Orthorhombic Ba3Ag3Al2CdGe6 from first principles

Ba3Ag3Al2CdGe6 was derived from BaAgAlGe2 (I-4m2) by replacing 33.3% of the Al by Cd in an ordered pattern.

The geometry is from r2SCAN (VASP, 520 eV cutoff) under symmetry constraints. Single-point runs followed with LDA (VASP). Values from PBEsol (GPAW) and the machine-learned potential PET-OMAD-S follow a separate relaxation.

Computing times, on virtual CPUs of a shared Intel Xeon server
Method | k-points | One run
r2SCAN (VASP) | 5×5×5 | not given
r2SCAN (GPAW) | 5×5×5 | 31 min on 8 CPUs
PBEsol (GPAW) | 5×5×5 | 4.3 min on 8 CPUs
LDA (VASP) | 5×5×5 | not given
mBEEF (VASP) | 5×5×5 | not given
PET-OMAD-S | n/a | under 1 s on 1 CPU
One run is the wall time to compute the 15-atom cell from scratch, at fixed geometry with those k-points, plus any analysis of its bands, orbitals and charges, which differs between methods.

The density of states is a broadened average over interpolated bands, and can be 20% or more from the value at the Fermi level itself.

Method | Formation energy (eV/atom) | Volume per atom (Å³) | Density of states within 0.4 eV of E_F (states/eV per atom)
r2SCAN | −0.405 | 23.04 | 0.24
PBEsol | −0.403 | 22.36 | 0.28
PET-OMAD-S | −0.402 | 22.27 | n/a
LDA | n/a | n/a | 0.30

It has no band gap in r2SCAN.

At 0 K, PET-OMAD-S finds it unstable, with imaginary vibration at the zone centre (down to 29i cm⁻¹). Its r2SCAN energy of mixing from BaAgAlGe2 and BaAgCdGe2 in the I-4m2 structure is −12 meV/atom.

{"space_group": "F222 (No. 22)", "abc_angstrom": [6.453, 11.011, 19.452], "angles": [90, 90, 90], "sites": [["Cd", "4c", 0.25, 0.25, 0.25], ["Al", "8h", 0.25, 0.25, 0.5811], ["Ge", "16k", 0.01, 0.1177, 0.8374], ["Ge", "8f", 0, 0.381, 0], ["Ag", "4d", 0.25, 0.25, 0.75], ["Ag", "8h", 0.25, 0.25, 0.0826], ["Ba", "8g", 0, 0, 0.3329], ["Ba", "4a", 0, 0, 0]]}